Relaxed structures: CoNiPt2

The Co and Ni atoms of CoNiPt2 were arranged in different patterns on the sites that they share. All patterns used one cell of 12 atoms with 6 of these sites, and the atoms and the lattice relaxed.

CoNiPt2 (Pmmm), Pmmm order with 17% unlike pairs, spin-polarized, relaxed in PBEsol (VASP):
{"group": "Pmmm", "cell": {"a": 2.664, "b": 3.623, "c": 16.004}, "sites": [["Co", "1a", 0, 0, 0], ["Co", "2q", 0, 0, 0.1674], ["Ni", "1c", 0, 0, 0.5], ["Ni", "2q", 0, 0, 0.3333], ["Pt", "2t", 0.5, 0.5, 0.083], ["Pt", "2t", 0.5, 0.5, 0.2493], ["Pt", "2t", 0.5, 0.5, 0.4165]]}

CoNiPt2 (Pmmm), Pmmm order with 50% unlike pairs, spin-polarized, relaxed in PBEsol (VASP):
{"group": "Pmmm", "cell": {"a": 2.664, "b": 3.62, "c": 5.339}, "sites": [["Co", "1c", 0, 0, 0.5], ["Ni", "1a", 0, 0, 0], ["Pt", "2t", 0.5, 0.5, 0.2505]]}

CoNiPt2 (Pmm2), spin-polarized, relaxed in PBEsol (VASP):
{"group": "Pmm2", "cell": {"a": 2.666, "b": 3.622, "c": 16.008}, "sites": [["Co", "1a", 0, 0, 0.1661], ["Co", "1a", 0, 0, 0.499], ["Co", "1a", 0, 0, 0.9992], ["Ni", "1a", 0, 0, 0.3328], ["Ni", "1a", 0, 0, 0.6662], ["Ni", "1a", 0, 0, 0.8324], ["Pt", "1d", 0.5, 0.5, 0.0827], ["Pt", "1d", 0.5, 0.5, 0.2489], ["Pt", "1d", 0.5, 0.5, 0.4161], ["Pt", "1d", 0.5, 0.5, 0.5824], ["Pt", "1d", 0.5, 0.5, 0.7494], ["Pt", "1d", 0.5, 0.5, 0.9165]]}
